Computed properties of Li2MgMnPd4 (R-3m)

The starting structure is that of LiMgPd2 (Fm-3m), with half of the Mg replaced by Mn in one ordered arrangement.

PBEsol: plane-wave DFT (VASP), gave the structure
PET-OMat-S: machine-learned potential, relaxed for itself

Computing times, on virtual CPUs of a shared server
Method | k-points | One run
PBEsol (VASP) | 11×11×11 | 4.3 min on 4 CPUs
SCAN (VASP) | 11×11×11 | 9 min on 16 CPUs
PET-OMat-S | n/a | under 1 s on 1 CPU
One run is the wall time to compute the 8-atom cell from scratch, at fixed geometry with those k-points, plus any analysis of its bands, orbitals and charges, which differs between methods.

The density of states is a broadened average over interpolated bands, and can be 20% or more from the value at the Fermi level itself. The formation energy's elemental references include antiferromagnetic fcc Mn. The spins were started parallel, and another order may lie lower. The k-mesh alone can make changes of about 3% in the density of states, so its trend here is hardly resolved.

data_Li2MgMnPd4
_symmetry_space_group_name_H-M 'R-3m'
_symmetry_Int_Tables_number 166
_cell_length_a 4.279
_cell_length_b 4.279
_cell_length_c 21.004
_cell_angle_alpha 90
_cell_angle_beta 90
_cell_angle_gamma 120
loop_
_atom_site_label
_atom_site_fract_x
_atom_site_fract_y
_atom_site_fract_z
Li1 0 0 0.249
Mg1 0 0 0
Mn1 0 0 0.5
Pd1 0 0 0.3768
Pd2 0 0 0.1264

At 0 K, PET-OMat-S finds no imaginary vibration in a supercell of 32 atoms.

Property | PBEsol | PET-OMat-S
Formation energy (eV/atom) | −0.428 | −0.497
Spin moment per atom (μB) | 0.56 | n/a
Volume per atom (Å³) | 13.88 | 14.56
Bulk modulus (GPa) | n/a | 92
Density of states at E_F (states/eV per atom) | 0.25 | n/a

It has no band gap in PBEsol.